Relaxed structures: YIrSi

One point defect at a time was put into YIrSi: Si vacancy; Ir-on-Y antisite. The perfect cell has 24 atoms. Its lattice was held, and the atoms relaxed.

YIrSi (Pnma), relaxed in r2SCAN:
{"group": "Pnma", "cell": {"a": 6.85, "b": 4.218, "c": 7.437}, "sites": [["Ir", "4c", 0.1559, 0.25, 0.5662], ["Si", "4c", 0.1999, 0.75, 0.3913], ["Y", "4c", 0.0016, 0.25, 0.1877]]}

YIrSi (Pnma), relaxed in PBEsol:
{"group": "Pnma", "cell": {"a": 6.801, "b": 4.194, "c": 7.367}, "sites": [["Ir", "4c", 0.1558, 0.75, 0.5669], ["Si", "4c", 0.2017, 0.25, 0.3898], ["Y", "4c", 0.0013, 0.75, 0.1862]]}

A neutral Si vacancy in YIrSi (Pnma), 24-atom cell, relaxed in r2SCAN:
23
Lattice="-6.8502 4.2183 0 6.8502 4.2183 0 0 -4.2183 -7.4372" pbc="T T T"
Ir -2.445 1.055 -7.129
Ir 4.508 1.055 -6.954
Si -4.877 1.055 -6.65
Si 2.114 1.055 -6.618
Y -0.062 -0.885 -5.907
Y -0.062 2.994 -5.907
Y -3.402 3.094 -5.139
Y 3.448 3.233 -5.139
Si 5.503 1.055 -4.621
Ir 1.323 1.055 -4.225
Ir 1.108 5.273 -4.25
Ir 5.72 2.978 -3.103
Ir -1.13 3.349 -3.103
Si -5.507 3.146 -2.942
Si 1.344 3.181 -2.942
Y -3.333 1.055 -2.384
Y 3.436 1.055 -2.386
Y 0.014 1.055 -1.445
Y 0.075 5.273 -1.356
Si -2.088 3.139 -0.787
Si 4.762 3.189 -0.787
Ir -4.535 3.148 -0.468
Ir 2.315 3.18 -0.468

A neutral Si vacancy in YIrSi (Pnma), 24-atom cell, relaxed in PBEsol:
23
Lattice="-6.8012 4.1942 0 6.8012 4.1942 0 0 -4.1942 -7.3668" pbc="T T T"
Ir -2.44 1.049 -7.052
Ir 4.469 1.049 -6.872
Si -4.855 1.049 -6.573
Si 2.077 1.049 -6.548
Y -0.063 -0.881 -5.873
Y -0.063 2.978 -5.873
Y -3.368 3.077 -5.081
Y 3.433 3.214 -5.081
Si 5.464 1.049 -4.572
Ir 1.256 1.049 -4.173
Ir 1.096 5.243 -4.207
Ir 5.695 2.994 -3.088
Ir -1.106 3.297 -3.088
Si -5.436 3.124 -2.894
Si 1.365 3.167 -2.894
Y -3.305 1.049 -2.371
Y 3.414 1.049 -2.376
Y 0.015 1.049 -1.411
Y 0.051 5.243 -1.346
Si -2.06 3.118 -0.788
Si 4.741 3.173 -0.788
Ir -4.505 3.133 -0.479
Ir 2.297 3.158 -0.479

A neutral Ir-on-Y antisite in YIrSi (Pnma), 24-atom cell, relaxed in r2SCAN:
24
Lattice="-6.8502 4.2183 0 6.8502 4.2183 0 0 -4.2183 -7.4372" pbc="T T T"
Ir 4.439 1.055 -6.985
Ir -2.297 1.055 -6.926
Si -4.755 1.055 -6.756
Si 2.023 1.055 -6.523
Y -0.087 -1.013 -6.062
Y -0.087 3.122 -6.062
Y -3.491 3.042 -5.043
Y 3.36 3.285 -5.043
Si 5.453 1.055 -4.562
Si -1.447 1.055 -4.379
Ir 1.027 5.273 -4.191
Ir 1.075 1.055 -4.124
Ir -1.054 -1.081 -3.216
Ir -1.054 3.19 -3.216
Si -5.461 3.128 -2.864
Si 1.39 3.2 -2.864
Ir -3.01 1.055 -2.388
Y 3.435 1.055 -2.297
Y -0.031 1.055 -1.413
Y 0.057 5.273 -1.382
Si -2.118 3.061 -0.947
Si 4.732 3.267 -0.947
Ir -4.475 3.069 -0.528
Ir 2.375 3.259 -0.528

A neutral Ir-on-Y antisite in YIrSi (Pnma), 24-atom cell, relaxed in PBEsol:
24
Lattice="-6.8012 4.1942 0 6.8012 4.1942 0 0 -4.1942 -7.3668" pbc="T T T"
Ir -2.282 1.049 -6.863
Ir 4.4 1.049 -6.921
Si -4.743 1.049 -6.669
Si 1.994 1.049 -6.447
Y -0.076 -1.018 -6.012
Y -0.076 3.115 -6.012
Y -3.46 3.034 -4.995
Y 3.341 3.257 -4.995
Si 5.4 1.049 -4.53
Si -1.446 1.049 -4.359
Ir 1.034 5.243 -4.167
Ir 1.061 1.049 -4.09
Ir -1.045 -1.073 -3.186
Ir -1.045 3.17 -3.186
Si -5.4 3.1 -2.83
Si 1.401 3.191 -2.83
Ir -3.041 1.049 -2.372
Y 3.406 1.049 -2.283
Y -0.033 1.049 -1.391
Y 0.06 5.243 -1.362
Si -2.085 3.063 -0.93
Si 4.716 3.228 -0.93
Ir -4.441 3.043 -0.52
Ir 2.36 3.248 -0.52
